Relaxed structures: Pd2PtNi5

In Pd2PtNi5, every Ni atom was replaced by Fe, Co or Cu. Each began in the structure of Pd2PtNi5, and the atoms and the lattice relaxed within its symmetry.

Pd2PtNi5 (Cmmm), spin-polarized, relaxed in r2SCAN (VASP):
{"group": "Cmmm", "cell": {"a": 7.189, "b": 7.451, "c": 3.717}, "sites": [["Ni", "2a", 0, 0, 0], ["Ni", "4e", 0.25, 0.25, 0], ["Ni", "4h", 0.2493, 0.5, 0.5], ["Pd", "4j", 0, 0.2383, 0.5], ["Pt", "2b", 0, 0.5, 0]]}

Pd2PtFe5 (Cmmm), spin-polarized, relaxed in PBEsol (GPAW):
{"group": "Cmmm", "cell": {"a": 7.416, "b": 7.433, "c": 3.75}, "sites": [["Fe", "2a", 0, 0, 0], ["Fe", "4e", 0.25, 0.25, 0], ["Fe", "4j", 0, 0.253, 0.5], ["Pd", "4h", 0.2407, 0, 0.5], ["Pt", "2b", 0, 0.5, 0]]}

Pd2PtCu5 (Cmmm), relaxed in PBEsol (GPAW):
{"group": "Cmmm", "cell": {"a": 7.061, "b": 7.589, "c": 3.812}, "sites": [["Cu", "2a", 0, 0, 0], ["Cu", "4e", 0.25, 0.25, 0], ["Cu", "4h", 0.249, 0.5, 0.5], ["Pd", "4j", 0, 0.2409, 0.5], ["Pt", "2b", 0, 0.5, 0]]}

Pd2PtCu5 (Cmmm), held on the lattice of Pd2PtNi5, relaxed in r2SCAN (VASP):
{"group": "Cmmm", "cell": {"a": 7.189, "b": 7.451, "c": 3.717}, "sites": [["Cu", "2a", 0, 0, 0], ["Cu", "4e", 0.25, 0.25, 0], ["Cu", "4h", 0.248, 0.5, 0.5], ["Pd", "4j", 0, 0.2375, 0.5], ["Pt", "2b", 0, 0.5, 0]]}

Pd2PtCu5 (Cmmm), held on the lattice of Pd2PtNi5, relaxed in PBEsol (GPAW):
{"group": "Cmmm", "cell": {"a": 7.176, "b": 7.37, "c": 3.689}, "sites": [["Cu", "2a", 0, 0, 0], ["Cu", "4e", 0.25, 0.25, 0], ["Cu", "4h", 0.2485, 0.5, 0.5], ["Pd", "4j", 0, 0.2386, 0.5], ["Pt", "2b", 0, 0.5, 0]]}
